Tetragonal YNiHgSn2 from first principles

This crystal was built from YNiZnSi2 (I-4m2) by replacing Zn by Hg, then replacing Si by Sn.

r2SCAN: meta-GGA DFT (our DFT code), gave the structure
HSE06: hybrid DFT (our DFT code), relaxed for itself
PBEsol: plane-wave DFT (our DFT code), relaxed for itself
SevenNet-l3i5: machine-learned potential, relaxed for itself

Computing times, on virtual CPUs of a shared AMD EPYC server
Method | k-points | One run
r2SCAN (our DFT code) | 9×9×9 | 66 s on 1 CPU
r2SCAN (VASP) | 9×9×9 | not given
PBEsol (our DFT code) | 9×9×9 | 39 s on 1 CPU
SCAN (VASP) | 9×9×9 | not given
HSE06 (our DFT code) | 7×7×7 | 71 s on 4 CPUs
HISS (our DFT code) | 7×7×7 | 84 s on 4 CPUs
SevenNet-l3i5 | n/a | under 1 s on 1 CPU
PBEsol+DMFT (w2dynamics) | 10×10×10 | not given
One run is the wall time to compute the 5-atom cell from scratch, at fixed geometry with those k-points, plus any analysis of its bands, orbitals and charges, which differs between methods. DMFT's k-points and times are for primitive cells, which can have fewer atoms, and one run covers its bands and all the iterations of its loop.

A machine-learned potential finds that this structure, once disturbed, distorts and gains at least 162 meV per atom. The properties listed below are for a state with no moment on Ni. HSE06 tends to make a metal's bands too wide and its moments too large, so a GGA is often nearer to measurement. The density of states is a broadened average over interpolated bands, and can be 20% or more from the value at the Fermi level itself.

The crystal is tetragonal (I-4m2). Its primitive cell in JSON:
{"lattice_angstrom": [[0.0, -4.3365, 0.0], [-4.3365, 0.0, 0.0], [2.1682, -2.1682, -5.9564]], "species": ["Sn", "Sn", "Ni", "Hg", "Y"], "fractional": [[0.3842, 0.6158, 0.2316], [0.6158, 0.3842, 0.7684], [0.25, 0.25, 0.5], [0.75, 0.75, 0.5], [0.0, 0.0, 0.0]]}

Formation energy (eV/atom): r2SCAN gives −0.171, HSE06 gives −0.242, PBEsol gives −0.230, SevenNet-l3i5 gives −0.169
Volume per atom (Å³): r2SCAN gives 22.40, HSE06 gives 22.32, PBEsol gives 21.81, SevenNet-l3i5 gives 23.15
Density of states at E_F (states/eV per atom): r2SCAN gives 0.28, HSE06 gives 0.20, PBEsol gives 0.32
Highest phonon at Γ (cm⁻¹): r2SCAN gives 207, HSE06 gives 214, PBEsol gives 211, SevenNet-l3i5 gives 184

It has no band gap in r2SCAN, and the states at the Fermi level are mainly Y d and Ni d. It has none in HSE06 or HISS either. Dynamical mean-field theory (PBEsol+DMFT in w2dynamics; U = 8.5 eV and J = 0.93 eV on Ni d) describes the paramagnet at 600 K. Such results depend on U and J. The paramagnet is a Fermi liquid. It has a mass enhancement of 1.2 and no large unscreened d moment.

At 0 K, r2SCAN finds it unstable, with imaginary vibration at the zone centre (down to 48i cm⁻¹).